Magnetic moments of TbFe2Al10 (Cmcm)

The starting structure is Materials Project mp-1193564.

Method
VASP relaxed the atoms and the lattice in PBE, with PBE PAW potentials (Al, Fe_pv, Tb_3), a 520 eV cutoff, Gaussian smearing of 0.1 eV and 4×4×3 k-points along the computed cell's own vectors. The spins are collinear and spin–orbit coupling is left out, so no moment has an orbital part. An atom's moment is the part within a sphere round it, so the atoms' moments needn't add up to the cell's.

Computing times, on virtual CPUs of a shared Intel Xeon server
Method | k-points | Work | Runs | Total CPU time
PBE (VASP) | 4×4×3 | 1 cell of 26 atoms, relaxed | 4 | 93 min
A total includes any relaxation, mostly from another method's geometry, and further runs for band edges, spin states, other properties or references, whose cells and meshes can differ.

The 4f electrons of Tb are frozen in the core, as in Tb³⁺, so no computed moment includes theirs. By Hund's rules the free ion has 9 μB, from spin and orbit together, and a crystal's field can lower that. The PBE formation energy is against the pure elements, each relaxed by the same method, and has no fitted corrections. In a test on known compounds, such values lay typically 0.05 eV per atom from measured enthalpies, and over 0.18 in one case of ten. It doesn't show whether the crystal is stable against other compounds.

Structure
The crystal is orthorhombic, Cmcm (No. 63), with a = 8.936 Å, b = 10.131 Å, c = 8.983 Å. These and the sites are of the conventional cell, and the computed one has 26 atoms.

Element | Site | Position | Spin moment in PBE, without the 4f electrons of Tb (μB)
Al | 8g | 0.2738, 0.1398, 1/4 | 0.00
Al | 8g | 0.1510, 0.3710, 1/4 | 0.00
Al | 8f | 0, 0.1585, 0.0971 | 0.00
Al | 8f | 0, 0.6250, 0.0493 | 0.00
Al | 8e | 0.2274, 0, 0 | 0.00
Fe | 8d | 1/4, 1/4, 0 | 0.00
Tb | 4c | 0, 0.1253, 3/4 | 0.00

Results
Property | Method and value
Net spin moment of the 26-atom cell, without the 4f electrons of Tb | PBE gives 0.00 μB
Formation energy | PBE gives −0.356 eV/atom
Volume | PBE gives 15.64 Å³ per atom

In PBE the state given has no atom with a moment of 0.1 μB or more, and no gap or one of under 0.1 eV. Its spins started with sizes of 3 μB on Fe. The crystal was first relaxed from a start with parallel spins, and two other patterns of signs were then tried at that geometry. Both ended with much the same moments as the first. An order that wasn't tried may lie lower. The relaxation kept the symmetry of the atoms and their starting spins. Any distortions of under 0.02 Å were then averaged out.

Experiment
The measured ordered moment of Tb is 8.33 μB at 2 K (Reehuis et al., 2003; it includes the orbital moment).